Relaxed structures: AuAlTi2O6

Hydrostatic pressure was applied to AuAlTi2O6. The atoms and the lattice relaxed at each pressure.

AuAlTi2O6 (P4/mmm), unstable to distortion according to a learned potential, relaxed in PBEsol:
{"group": "P4/mmm", "cell": {"a": 3.794, "c": 7.564}, "sites": [["Al", "1d", 0.5, 0.5, 0.5], ["Au", "1c", 0.5, 0.5, 0], ["O", "1a", 0, 0, 0], ["O", "1b", 0, 0, 0.5], ["O", "4i", 0, 0.5, 0.3095], ["Ti", "2g", 0, 0, 0.2608]]}

AuAlTi2O6 (P4/mmm), unstable to distortion according to a learned potential, relaxed in HSE06:
{"group": "P4/mmm", "cell": {"a": 3.802, "c": 7.533}, "sites": [["Al", "1d", 0.5, 0.5, 0.5], ["Au", "1c", 0.5, 0.5, 0], ["O", "1a", 0, 0, 0], ["O", "1b", 0, 0, 0.5], ["O", "4i", 0, 0.5, 0.3077], ["Ti", "2g", 0, 0, 0.2622]]}

AuAlTi2O6 (P4/mmm), unstable to distortion according to a learned potential, relaxed in HSEsol:
{"group": "P4/mmm", "cell": {"a": 3.77, "c": 7.488}, "sites": [["Al", "1d", 0.5, 0.5, 0.5], ["Au", "1c", 0.5, 0.5, 0], ["O", "1a", 0, 0, 0], ["O", "1b", 0, 0, 0.5], ["O", "4i", 0, 0.5, 0.3076], ["Ti", "2g", 0, 0, 0.2614]]}

AuAlTi2O6 (P4/mmm), at 3 GPa, relaxed in r2SCAN:
{"group": "P4/mmm", "cell": {"a": 3.79, "c": 7.536}, "sites": [["Al", "1d", 0.5, 0.5, 0.5], ["Au", "1c", 0.5, 0.5, 0], ["O", "1a", 0, 0, 0], ["O", "1b", 0, 0, 0.5], ["O", "4i", 0, 0.5, 0.3087], ["Ti", "2g", 0, 0, 0.2609]]}

AuAlTi2O6 (P4/mmm), at 3 GPa, relaxed in PBEsol:
{"group": "P4/mmm", "cell": {"a": 3.772, "c": 7.534}, "sites": [["Al", "1d", 0.5, 0.5, 0.5], ["Au", "1c", 0.5, 0.5, 0], ["O", "1a", 0, 0, 0], ["O", "1b", 0, 0, 0.5], ["O", "4i", 0, 0.5, 0.3095], ["Ti", "2g", 0, 0, 0.26]]}

AuAlTi2O6 (P4/mmm), at 3 GPa, relaxed in HSE06:
{"group": "P4/mmm", "cell": {"a": 3.782, "c": 7.503}, "sites": [["Al", "1d", 0.5, 0.5, 0.5], ["Au", "1c", 0.5, 0.5, 0], ["O", "1a", 0, 0, 0], ["O", "1b", 0, 0, 0.5], ["O", "4i", 0, 0.5, 0.3076], ["Ti", "2g", 0, 0, 0.2615]]}

AuAlTi2O6 (P4/mmm), at 6 GPa, relaxed in r2SCAN:
{"group": "P4/mmm", "cell": {"a": 3.77, "c": 7.507}, "sites": [["Al", "1d", 0.5, 0.5, 0.5], ["Au", "1c", 0.5, 0.5, 0], ["O", "1a", 0, 0, 0], ["O", "1b", 0, 0, 0.5], ["O", "4i", 0, 0.5, 0.3086], ["Ti", "2g", 0, 0, 0.2603]]}

AuAlTi2O6 (P4/mmm), at 6 GPa, relaxed in PBEsol:
{"group": "P4/mmm", "cell": {"a": 3.751, "c": 7.507}, "sites": [["Al", "1d", 0.5, 0.5, 0.5], ["Au", "1c", 0.5, 0.5, 0], ["O", "1a", 0, 0, 0], ["O", "1b", 0, 0, 0.5], ["O", "4i", 0, 0.5, 0.3097], ["Ti", "2g", 0, 0, 0.2592]]}

AuAlTi2O6 (P4/mmm), at 6 GPa, relaxed in HSE06:
{"group": "P4/mmm", "cell": {"a": 3.763, "c": 7.475}, "sites": [["Al", "1d", 0.5, 0.5, 0.5], ["Au", "1c", 0.5, 0.5, 0], ["O", "1a", 0, 0, 0], ["O", "1b", 0, 0, 0.5], ["O", "4i", 0, 0.5, 0.3075], ["Ti", "2g", 0, 0, 0.2609]]}

AuAlTi2O6 (P4/mmm), at 9 GPa, relaxed in r2SCAN:
{"group": "P4/mmm", "cell": {"a": 3.752, "c": 7.482}, "sites": [["Al", "1d", 0.5, 0.5, 0.5], ["Au", "1c", 0.5, 0.5, 0], ["O", "1a", 0, 0, 0], ["O", "1b", 0, 0, 0.5], ["O", "4i", 0, 0.5, 0.3087], ["Ti", "2g", 0, 0, 0.2597]]}

AuAlTi2O6 (P4/mmm), at 9 GPa, relaxed in PBEsol:
{"group": "P4/mmm", "cell": {"a": 3.732, "c": 7.483}, "sites": [["Al", "1d", 0.5, 0.5, 0.5], ["Au", "1c", 0.5, 0.5, 0], ["O", "1a", 0, 0, 0], ["O", "1b", 0, 0, 0.5], ["O", "4i", 0, 0.5, 0.3098], ["Ti", "2g", 0, 0, 0.2586]]}

AuAlTi2O6 (P4/mmm), at 9 GPa, relaxed in HSE06:
{"group": "P4/mmm", "cell": {"a": 3.745, "c": 7.449}, "sites": [["Al", "1d", 0.5, 0.5, 0.5], ["Au", "1c", 0.5, 0.5, 0], ["O", "1a", 0, 0, 0], ["O", "1b", 0, 0, 0.5], ["O", "4i", 0, 0.5, 0.3074], ["Ti", "2g", 0, 0, 0.2603]]}

AuAlTi2O6 (P4/mmm), at 12 GPa, relaxed in r2SCAN:
{"group": "P4/mmm", "cell": {"a": 3.734, "c": 7.458}, "sites": [["Al", "1d", 0.5, 0.5, 0.5], ["Au", "1c", 0.5, 0.5, 0], ["O", "1a", 0, 0, 0], ["O", "1b", 0, 0, 0.5], ["O", "4i", 0, 0.5, 0.3087], ["Ti", "2g", 0, 0, 0.2591]]}

AuAlTi2O6 (P4/mmm), at 12 GPa, relaxed in PBEsol:
{"group": "P4/mmm", "cell": {"a": 3.713, "c": 7.46}, "sites": [["Al", "1d", 0.5, 0.5, 0.5], ["Au", "1c", 0.5, 0.5, 0], ["O", "1a", 0, 0, 0], ["O", "1b", 0, 0, 0.5], ["O", "4i", 0, 0.5, 0.31], ["Ti", "2g", 0, 0, 0.258]]}

AuAlTi2O6 (P4/mmm), at 12 GPa, relaxed in HSE06:
{"group": "P4/mmm", "cell": {"a": 3.728, "c": 7.424}, "sites": [["Al", "1d", 0.5, 0.5, 0.5], ["Au", "1c", 0.5, 0.5, 0], ["O", "1a", 0, 0, 0], ["O", "1b", 0, 0, 0.5], ["O", "4i", 0, 0.5, 0.3074], ["Ti", "2g", 0, 0, 0.2598]]}

AuAlTi2O6 (P4/mmm), at 12 GPa, relaxed in HSEsol:
{"group": "P4/mmm", "cell": {"a": 3.7, "c": 7.387}, "sites": [["Al", "1d", 0.5, 0.5, 0.5], ["Au", "1c", 0.5, 0.5, 0], ["O", "1a", 0, 0, 0], ["O", "1b", 0, 0, 0.5], ["O", "4i", 0, 0.5, 0.3073], ["Ti", "2g", 0, 0, 0.2592]]}
